Crystal record: Bi4Sb2Se9 (P-1)

This crystal was modelled from Bi2Se3 (R-3m) by replacing 33.3% of the Bi by Sb in an ordered pattern.

The geometry is from HSE06+D3 (VASP, 450 eV cutoff) under symmetry constraints. Values from r2SCAN+D3(BJ) (VASP) and the machine-learned potential PET-OMat-S+D3(BJ) follow a separate relaxation.

Computing times, on virtual CPUs of a shared Intel Xeon server
Method | k-points | One run
HSE06+D3 (VASP) | 3×3×2 | 23 min on 16 CPUs
r2SCAN+D3(BJ) (VASP) | 4×4×3 | 4.4 min on 6 CPUs
TM (VASP) | 4×4×3 | 3.2 min on 6 CPUs
HSE12 (VASP) | 2×2×2 | 4.9 min on 16 CPUs
PET-OMat-S+D3(BJ) | n/a | under 1 s on 1 CPU
One run is the wall time to compute the 15-atom cell from scratch, at fixed geometry with those k-points, plus any analysis of its bands, orbitals and charges, which differs between methods. Semilocal runs correct the energies, forces and stresses of HSE06+D3 (VASP) for a coarse k-mesh, and a single run's time leaves them out.

Spin-orbit coupling is left out of the properties listed below, though the crystal holds Bi and Sb. HSE06+D3 (VASP): In tests on layered crystals, this functional mostly had a layer's own lattice within 1%, but put the layers 2 to 3% too far apart. The HSE06+D3 k-mesh is coarse, which can put its gap about 0.05 eV off.

data_Bi4Sb2Se9
_symmetry_space_group_name_H-M 'P-1'
_symmetry_Int_Tables_number 2
_cell_length_a 7.097
_cell_length_b 7.1
_cell_length_c 10.111
_cell_angle_alpha 96.74
_cell_angle_beta 96.75
_cell_angle_gamma 119.97
loop_
_atom_site_label
_atom_site_fract_x
_atom_site_fract_y
_atom_site_fract_z
Se1 0.171 0.3404 0.0002
Se2 0.5 0 0
Se3 0.965 0.1184 0.3508
Se4 0.2822 0.7971 0.3502
Se5 0.6029 0.4357 0.3501
Sb1 0.2336 0.0674 0.2014
Bi1 0.8962 0.3972 0.1907
Bi2 0.5624 0.7301 0.1912

At 0 K, PET-OMat-S+D3(BJ) finds no imaginary vibration in a supercell of 60 atoms. Its HSE06+D3 energy of mixing from Bi2Se3 and Sb2Se3 in the R-3m structure is −4 meV/atom.

Method | Band gap (eV) | Formation energy (eV/atom) | Volume per atom (Å³) | Bulk modulus (GPa)
HSE06+D3 | 0.72 | n/a | 28.60 | n/a
r2SCAN+D3(BJ) | 0.45 | −0.386 | 28.47 | n/a
PET-OMat-S+D3(BJ) | n/a | −0.359 | 27.73 | 36

In HSE06+D3 the gap is direct in this ordered cell; the valence edge is mainly Se p; the conduction edge is mainly Bi p and Se s. Rev-vdW-DF2 in the program VASP disagrees on the band gap, giving 0.05 eV.